Relaxed structures: Sr3NbFe2O9

One point defect at a time was put into Sr3NbFe2O9: Sr vacancy (site 1 of 2); Nb-on-Sr antisite (site 2 of 2); O interstitial. The perfect cell has 45 atoms. Its lattice was held, and the atoms relaxed.

Sr3NbFe2O9 (P-3m1), spin-polarized, relaxed in r2SCAN:
{"group": "P-3m1", "cell": {"a": 5.544, "c": 6.816}, "sites": [["Fe", "2d", "1/3", "2/3", 0.1591], ["Nb", "1b", 0, 0, 0.5], ["O", "3e", 0, 0.5, 0], ["O", "6i", 0.1673, 0.3345, 0.3322], ["Sr", "1a", 0, 0, 0], ["Sr", "2d", "1/3", "2/3", 0.6772]]}

A neutral Sr vacancy (site 1 of 2) in Sr3NbFe2O9 (P-3m1), 45-atom cell, spin-polarized, relaxed in r2SCAN:
{"group": "R-3", "cell": {"a": 9.602, "c": 20.449}, "sites": [["Fe", "18f", 0.0013, 0.665, 0.614], ["Nb", "3b", 0, 0, 0.5], ["Nb", "6c", 0, 0, 0.1635], ["O", "9e", 0, 0.5, 0], ["O", "18f", 0.0003, 0.8273, 0.8855], ["O", "18f", 0.0003, 0.1676, 0.7756], ["O", "18f", 0.0026, 0.1692, 0.4438], ["O", "18f", 0.0083, 0.5056, 0.3326], ["Sr", "6c", 0, 0, 0.3321], ["Sr", "18f", 0.001, 0.3317, 0.8932]]}

A neutral Sr vacancy (site 1 of 2) in Sr3NbFe2O9 (P-3m1), 45-atom cell, spin-polarized, relaxed in PBEsol:
{"group": "R-3", "cell": {"a": 9.471, "c": 20.15}, "sites": [["Fe", "18f", 0.0011, 0.669, 0.9479], ["Nb", "3b", 0, 0, 0.5], ["Nb", "6c", 0, 0, 0.1636], ["O", "9e", 0, 0.5, 0], ["O", "18f", 0.0004, 0.8314, 0.2243], ["O", "18f", 0.0004, 0.8266, 0.8873], ["O", "18f", 0.0018, 0.1701, 0.443], ["O", "18f", 0.0074, 0.5044, 0.333], ["Sr", "6c", 0, 0, 0.3321], ["Sr", "18f", 0.0011, 0.3305, 0.8936]]}

A neutral Nb-on-Sr antisite (site 2 of 2) in Sr3NbFe2O9 (P-3m1), 45-atom cell, spin-polarized, relaxed in r2SCAN:
{"group": "R3", "cell": {"a": 9.602, "c": 20.449}, "sites": [["Fe", "3a", 0, 0, 0.0483], ["Fe", "3a", 0, 0, 0.397], ["Fe", "3a", 0, 0, 0.7286], ["Fe", "9b", 0.0009, 0.3259, 0.6118], ["Nb", "3a", 0, 0, 0.2588], ["Nb", "9b", 0.0059, 0.6588, 0.8332], ["O", "9b", 0.0058, 0.8288, 0.1012], ["O", "9b", 0.0244, 0.8394, 0.4427], ["O", "9b", 0.033, 0.1679, 0.3268], ["O", "9b", 0.0331, 0.1876, 0.9919], ["O", "9b", 0.0381, 0.8557, 0.79], ["O", "9b", 0.1554, 0.7999, 0.5612], ["O", "9b", 0.1638, 0.3722, 0.2105], ["O", "9b", 0.166, 0.4958, 0.338], ["O", "9b", 0.2059, 0.7629, 0.8918], ["Sr", "3a", 0, 0, 0.5655], ["Sr", "3a", 0, 0, 0.8924], ["Sr", "9b", 0.0022, 0.3258, 0.1025], ["Sr", "9b", 0.0041, 0.6755, 0.6681]]}

A neutral Nb-on-Sr antisite (site 2 of 2) in Sr3NbFe2O9 (P-3m1), 45-atom cell, spin-polarized, relaxed in PBEsol (doubtful):
{"group": "R3", "cell": {"a": 9.471, "c": 20.15}, "sites": [["Fe", "3a", 0, 0, 0.0478], ["Fe", "3a", 0, 0, 0.3919], ["Fe", "3a", 0, 0, 0.7253], ["Fe", "9b", 0.0036, 0.3257, 0.6142], ["Nb", "3a", 0, 0, 0.2592], ["Nb", "9b", 0.0043, 0.6556, 0.8305], ["O", "9b", 0.0041, 0.835, 0.1009], ["O", "9b", 0.0096, 0.8388, 0.442], ["O", "9b", 0.0142, 0.1734, 0.9963], ["O", "9b", 0.0164, 0.1623, 0.332], ["O", "9b", 0.0223, 0.8477, 0.7827], ["O", "9b", 0.1605, 0.8015, 0.5592], ["O", "9b", 0.1639, 0.0039, 0.6713], ["O", "9b", 0.1659, 0.369, 0.2148], ["O", "9b", 0.2067, 0.7665, 0.8925], ["Sr", "3a", 0, 0, 0.563], ["Sr", "3a", 0, 0, 0.8903], ["Sr", "9b", 0.0017, 0.3348, 0.771], ["Sr", "9b", 0.0019, 0.6616, 0.3334]]}

A neutral O interstitial in Sr3NbFe2O9 (P-3m1), 45-atom cell, spin-polarized, relaxed in r2SCAN:
46
Lattice="5.5439 0 6.8164 -2.772 4.8012 6.8164 -2.772 -4.8012 6.8164" pbc="T T T"
Nb -0.002 0.057 3.405
O -1.443 -0.841 4.483
O 1.375 -0.817 4.533
O -0.148 1.528 4.647
O -1.393 -2.401 6.784
O 2.731 -0.068 6.804
Sr -0.009 -0.019 6.772
Sr 5.523 -0.013 6.821
O 1.347 2.388 6.799
O -1.443 2.362 6.859
Fe 0.014 -3.18 7.888
Fe -2.798 1.592 7.923
Fe 2.756 1.573 7.86
O 0.282 -1.521 8.776
Sr -2.873 -1.615 8.857
Sr 2.803 -1.61 8.985
O 4.162 0.797 9.036
Sr -0.013 3.206 9.048
O -1.409 0.766 9.087
O 1.418 0.814 9.063
O -2.747 3.217 9.066
O -1.388 -3.866 9.172
Nb 0.049 0.009 10.148
O -1.235 -1.46 10.658
O 0.122 1.665 11.232
O 2.77 -3.213 11.348
O -4.16 -0.832 11.37
O 1.326 -0.828 11.362
Sr 2.757 1.578 11.429
Sr -2.835 1.677 11.374
O 1.396 4.004 11.376
Sr 0.085 -3.343 11.471
O -1.483 -0.464 11.672
Fe 2.767 -1.611 12.498
Fe -0.012 3.129 12.51
Fe -2.878 -1.628 12.644
O -1.355 2.213 13.465
O 1.364 -2.456 13.582
O 2.735 -0.025 13.609
O 1.373 2.37 13.626
Sr 0.034 -0.013 13.662
O -2.92 -0.035 13.755
O 0.018 -1.604 15.864
O -1.39 0.775 15.892
O 1.397 0.808 15.898
Nb 0.002 -0.03 17.038

A neutral O interstitial in Sr3NbFe2O9 (P-3m1), 45-atom cell, spin-polarized, relaxed in PBEsol:
46
Lattice="5.4679 0 6.7167 -2.734 4.7353 6.7167 -2.734 -4.7353 6.7167" pbc="T T T"
Nb -0.003 0.054 3.352
O -1.428 -0.817 4.436
O 1.364 -0.807 4.478
O -0.119 1.546 4.58
O -1.372 -2.365 6.679
O 2.693 -0.062 6.716
Sr -0.016 -0.016 6.665
O 1.326 2.339 6.728
O -1.429 2.315 6.761
Fe 0.016 -3.138 7.747
Fe 2.719 1.558 7.731
Fe -2.758 1.566 7.784
O 0.293 -1.494 8.621
Sr -2.848 -1.591 8.719
Sr 2.771 -1.592 8.864
O -1.399 0.776 8.934
O 1.416 0.831 8.928
O 4.088 0.804 8.884
O -2.713 3.159 8.914
Sr -0.01 3.164 8.931
O -1.355 -3.815 8.993
Nb 0.052 0.009 9.993
O -1.193 -1.476 10.441
O 0.086 1.632 11.117
O 2.73 -3.153 11.204
O -4.124 -0.83 11.247
O 1.329 -0.821 11.21
Sr -2.781 1.649 11.208
O 1.351 3.933 11.221
Sr 0.087 -3.304 11.307
Sr 2.717 1.561 11.263
O -1.499 -0.542 11.492
Fe 2.723 -1.587 12.342
Fe -0.006 3.099 12.356
Fe -2.845 -1.618 12.495
O -1.342 2.204 13.285
O 1.333 -2.415 13.383
O 2.699 -0.017 13.413
O 1.363 2.334 13.438
Sr 2.724 4.722 13.437
O -2.85 -0.028 13.541
Sr 0.024 -0.001 13.45
O 0.01 -1.594 15.614
O -1.383 0.786 15.648
O 1.392 0.795 15.66
Nb 0.006 -0.023 16.79
